Hf2Ti2CrC5 (R-3m)

The starting structure is that of Ti4CrC5 (R-3m), with half of the Ti replaced by Hf in one ordered arrangement.

VASP relaxed the cell in PBEsol, with PBE PAW potentials (C, Ti_sv, Cr_pv, Hf_pv), a 520 eV cutoff, Gaussian smearing of 0.1 eV. A copy was also relaxed with the machine-learned potential PET-OMat-S.

Computing times, on virtual CPUs of a shared server
Method | k-points | One run
PBEsol (VASP) | 12×12×12 | 3 min on 8 CPUs
PET-OMat-S | n/a | under 1 s on 1 CPU
One run is the wall time to compute the 10-atom cell from scratch, at fixed geometry with those k-points, plus any analysis of its bands, orbitals and charges, which differs between methods.

The density of states is a broadened average over interpolated bands, and can be 20% or more from the value at the Fermi level itself. The orbitals' densities at the program's own Fermi level add up to more than the PBEsol density of states. Two such values in three are over 10% too low, and some by half. The properties listed below are for a state with no moment on Cr. The formation energy's elemental references include diamond-cubic C.

Property | Method and value
Formation energy (eV/atom) | PBEsol gives −0.701, PET-OMat-S gives −0.662
Volume per atom (Å³) | PBEsol gives 10.44, PET-OMat-S gives 10.81
Bulk modulus (GPa) | PET-OMat-S gives 231
Density of states at E_F (states/eV per atom) | PBEsol gives 0.26

It has no band gap in PBEsol, and the states at the Fermi level are mainly Cr d.

At 0 K, PET-OMat-S finds it unstable, with imaginary vibration in a supercell of 40 atoms (down to 132i cm⁻¹).

The crystal is trigonal (R-3m). Its primitive cell in POSCAR format:
Hf2Ti2CrC5
1.0
-1.5503 -2.6852 0
3.1006 0 0
0 1.7902 12.5374
C Ti Cr Hf
5 2 1 2
Direct
0.2026 0.1013 0.3038
0.7974 0.8987 0.6962
0 0.5 0.5
0.3905 0.6952 0.0857
0.6095 0.3048 0.9143
0.3986 0.1993 0.5978
0.6014 0.8007 0.4022
0 0 0
0.2033 0.6016 0.8049
0.7967 0.3984 0.1951